Relaxed structures: Na2CuSnCl6

Hydrostatic pressure was applied to Na2CuSnCl6. The atoms and the lattice relaxed at each pressure.

Na2CuSnCl6 (R3), unstable to distortion according to a learned potential, relaxed in r2SCAN (VASP):
{"group": "R3", "cell": {"a": 6.753, "c": 18.05}, "sites": [["Cl", "9b", 0.0068, 0.3856, 0.4338], ["Cl", "9b", 0.0622, 0.7073, 0.2747], ["Cu", "3a", 0, 0, 0.6937], ["Na", "3a", 0, 0, 0.4927], ["Na", "3a", 0, 0, 0.994], ["Sn", "3a", 0, 0, 0.1936]]}

Na2CuSnCl6 (R3), at 0.5 GPa, relaxed in r2SCAN (VASP):
{"group": "R3", "cell": {"a": 6.72, "c": 17.973}, "sites": [["Cl", "9b", 0.0217, 0.6278, 0.0587], ["Cl", "9b", 0.0507, 0.3404, 0.8996], ["Cu", "3a", 0, 0, 0.3064], ["Na", "3a", 0, 0, 0.0055], ["Na", "3a", 0, 0, 0.5073], ["Sn", "3a", 0, 0, 0.8064]]}

Na2CuSnCl6 (R3), at 0.5 GPa, relaxed in PBEsol (VASP):
{"group": "R3", "cell": {"a": 6.721, "c": 17.744}, "sites": [["Cl", "9b", 0.023, 0.6207, 0.0571], ["Cl", "9b", 0.0593, 0.3423, 0.899], ["Cu", "3a", 0, 0, 0.3061], ["Na", "3a", 0, 0, 0.0095], ["Na", "3a", 0, 0, 0.5106], ["Sn", "3a", 0, 0, 0.806]]}

Na2CuSnCl6 (R3), at 1 GPa, relaxed in r2SCAN (VASP):
{"group": "R3", "cell": {"a": 6.69, "c": 17.9}, "sites": [["Cl", "9b", 0.0217, 0.6292, 0.0587], ["Cl", "9b", 0.0491, 0.3405, 0.8997], ["Cu", "3a", 0, 0, 0.3065], ["Na", "3a", 0, 0, 0.0054], ["Na", "3a", 0, 0, 0.5069], ["Sn", "3a", 0, 0, 0.8065]]}

Na2CuSnCl6 (R3), at 1 GPa, relaxed in PBEsol (VASP):
{"group": "R3", "cell": {"a": 6.692, "c": 17.666}, "sites": [["Cl", "9b", 0.0091, 0.3911, 0.4342], ["Cl", "9b", 0.0675, 0.7111, 0.2762], ["Cu", "3a", 0, 0, 0.6938], ["Na", "3a", 0, 0, 0.4896], ["Na", "3a", 0, 0, 0.9906], ["Sn", "3a", 0, 0, 0.1939]]}

Na2CuSnCl6 (R3), at 2 GPa, relaxed in r2SCAN (VASP):
{"group": "R3", "cell": {"a": 6.631, "c": 17.783}, "sites": [["Cl", "9b", 0.0215, 0.6318, 0.0589], ["Cl", "9b", 0.0462, 0.341, 0.8999], ["Cu", "3a", 0, 0, 0.3067], ["Na", "3a", 0, 0, 0.0048], ["Na", "3a", 0, 0, 0.5057], ["Sn", "3a", 0, 0, 0.8069]]}

Na2CuSnCl6 (R3), at 2 GPa, relaxed in PBEsol (VASP):
{"group": "R3", "cell": {"a": 6.639, "c": 17.523}, "sites": [["Cl", "9b", 0.023, 0.6248, 0.0572], ["Cl", "9b", 0.0549, 0.3428, 0.8992], ["Cu", "3a", 0, 0, 0.3061], ["Na", "3a", 0, 0, 0.0091], ["Na", "3a", 0, 0, 0.5099], ["Sn", "3a", 0, 0, 0.8062]]}
